Relaxed structures: HfZrC2

One point defect at a time was put into HfZrC2: C vacancy; O interstitial. The perfect cell has 28 atoms. Its lattice was held, and the atoms relaxed.

A neutral C vacancy in HfZrC2 (R-3m), 28-atom cell, relaxed in PBEsol (VASP):
{"group": "R3", "cell": {"a": 8.678, "c": 16.065}, "sites": [["C", "3a", 0, 0, 0.7488], ["C", "9b", 0.0444, 0.2371, 0.416], ["C", "9b", 0.0503, 0.241, 0.9177], ["C", "9b", 0.1408, 0.7113, 0.7482], ["C", "9b", 0.1426, 0.7168, 0.2515], ["Hf", "3a", 0, 0, 0.0011], ["Hf", "9b", 0.0443, 0.2358, 0.6661], ["Hf", "9b", 0.1349, 0.7158, 0.0023], ["Zr", "3a", 0, 0, 0.4988], ["Zr", "9b", 0.0492, 0.2471, 0.1644], ["Zr", "9b", 0.1419, 0.7108, 0.5007]]}

A neutral O interstitial in HfZrC2 (R-3m), 28-atom cell, relaxed in PBEsol (VASP):
{"group": "R3", "cell": {"a": 8.678, "c": 16.065}, "sites": [["C", "3a", 0, 0, 0.3815], ["C", "3a", 0, 0, 0.8894], ["C", "9b", 0.0487, 0.2373, 0.0588], ["C", "9b", 0.0511, 0.2487, 0.5591], ["C", "9b", 0.1428, 0.7121, 0.3918], ["C", "9b", 0.1457, 0.7165, 0.8896], ["Hf", "3a", 0, 0, 0.14], ["Hf", "9b", 0.0447, 0.2365, 0.8073], ["Hf", "9b", 0.1281, 0.7173, 0.1401], ["O", "3a", 0, 0, 0.4679], ["Zr", "3a", 0, 0, 0.6409], ["Zr", "9b", 0.0483, 0.2422, 0.3048], ["Zr", "9b", 0.1447, 0.7153, 0.6399]]}
